Relaxed structures: GeSe2

Films of GeSe2 with (110) faces were cut to different thicknesses. Each has the bulk's composition, and bare surfaces. The in-plane lattice was held at the bulk's, and all atoms relaxed.

GeSe2 (Pa-3), relaxed in PBEsol:
{"group": "Pa-3", "cell": {"a": 6.621}, "sites": [["Ge", "4a", 0, 0, 0], ["Se", "8c", 0.1044, 0.6044, 0.8956]]}

The (110) surface of GeSe2 (Pa-3), 4.8 Å film, relaxed in PBEsol:
12
Lattice="6.6206 0 0 0 9.3629 0 0 0 17.3903" pbc="T T F"
Se 4.084 9.113 6.632
Ge 6.434 9.301 7.341
Ge 0.074 4.805 7.635
Se 3.944 3.736 7.849
Se 2.544 5.658 7.978
Se 2.781 9.293 8.59
Se 6.092 7.092 8.8
Se 5.854 1.364 9.412
Se 0.634 3.286 9.541
Ge 3.384 2.217 9.755
Ge 3.124 7.084 10.049
Se 0.774 7.272 10.758

The (110) surface of GeSe2 (Pa-3), 7.2 Å film, relaxed in PBEsol:
18
Lattice="6.6206 0 0 0 9.3629 0 0 0 19.7976" pbc="T T F"
Se 3.792 8.89 6.726
Ge 6.19 8.925 7.391
Se 2.502 5.658 7.709
Se 3.899 3.795 7.772
Ge 0.218 4.432 8.217
Se 2.543 9.304 8.656
Se 5.905 6.813 8.939
Se 5.842 1.109 9.291
Ge 3.31 2.341 9.899
Ge 3.31 7.022 9.899
Se 0.778 3.572 10.506
Se 0.716 7.231 10.859
Se 4.077 4.741 11.142
Ge 6.403 0.249 11.58
Se 2.722 0.887 12.026
Se 4.118 8.386 12.088
Ge 0.431 5.119 12.407
Se 2.828 5.154 13.072

The (110) surface of GeSe2 (Pa-3), 9.6 Å film, relaxed in PBEsol:
24
Lattice="6.6206 0 0 0 9.3629 0 0 0 22.2049" pbc="T T F"
Se 4.175 9.02 6.796
Ge 6.502 0.199 7.478
Ge 0.018 5.06 7.539
Se 3.878 3.878 7.778
Se 2.509 5.803 7.756
Se 2.848 0.073 8.692
Se 6.094 7.318 8.833
Se 5.796 1.603 9.519
Se 0.592 3.549 9.492
Ge 3.267 2.555 9.824
Ge 3.264 7.103 9.959
Se 0.781 6.958 10.856
Se 4.091 4.745 11.349
Ge 6.574 4.601 12.245
Ge 6.577 9.149 12.381
Se 2.485 0.737 12.686
Se 3.902 8.155 12.713
Se 2.784 4.386 13.372
Se 6.158 2.267 13.513
Se 5.82 5.9 14.449
Se 0.568 7.826 14.426
Ge 3.191 2.142 14.726
Ge 3.328 6.644 14.666
Se 0.865 2.684 15.408
